Computed properties of YSc6InN8 (C2/m)

The starting structure is that of YSc3N4 (I4/mmm), with half of the Y replaced by In in one ordered arrangement.

PBE: plane-wave DFT (Quantum ESPRESSO), gave the structure
PET-MAD-S 1.6: machine-learned potential, relaxed for itself
rSCAN: meta-GGA DFT (VASP), at the PBE geometry
AM05: plane-wave DFT (VASP), at the PBE geometry

Computing times, on virtual CPUs of a shared server
Method | k-points | One run
PBE (Quantum ESPRESSO) | 6×6×3 | 4.5 min on 8 CPUs
AM05 (VASP) | 6×6×3 | not given
rSCAN (VASP) | 6×6×3 | not given
PET-MAD-S 1.6 | n/a | under 1 s on 1 CPU
One run is the wall time to compute the 16-atom cell from scratch, at fixed geometry with those k-points, plus any analysis of its bands, orbitals and charges, which differs between methods.

Property | Method and value
Band gap (eV) | PBE gives 0.44, rSCAN gives 0.79, AM05 gives 0.35
Formation energy (eV/atom) | PBE gives −1.575, PET-MAD-S 1.6 gives −1.877
Volume per atom (Å³) | PBE gives 12.11, PET-MAD-S 1.6 gives 11.92
Bulk modulus (GPa) | PET-MAD-S 1.6 gives 182
Harmonic-mean electron mass (m_e) | PBE gives 0.281, AM05 gives 0.260
Harmonic-mean hole mass (m_e) | PBE gives 0.39, AM05 gives 0.38

In PBE the gap is direct; the valence edge is mainly N p; the conduction edge is mainly Sc d.

At 0 K, PET-MAD-S 1.6 finds no imaginary vibration in a supercell of 64 atoms.

The crystal is monoclinic, C2/m (No. 12), with a = 10.277 Å, b = 4.605 Å, c = 9.147 Å, β = 116.4°. Its sites are N 2b (0, 1/2, 0), 4i (0.2608, 0, 0.128), 4i (0.0019, 0, 0.249), 4i (0.2581, 0, 0.631), 2d (0, 1/2, 1/2); Sc 4i (0.7483, 0, 0.122), 4i (0.5009, 0, 0.247), 4i (0.2493, 0, 0.372); Y 2c (0, 0, 1/2); In 2a (0, 0, 0). Y has 6 N at 2.30 to 2.37 Å; Sc has 6 N at 2.21 to 2.34 Å; In has 6 N at 2.27 to 2.40 Å.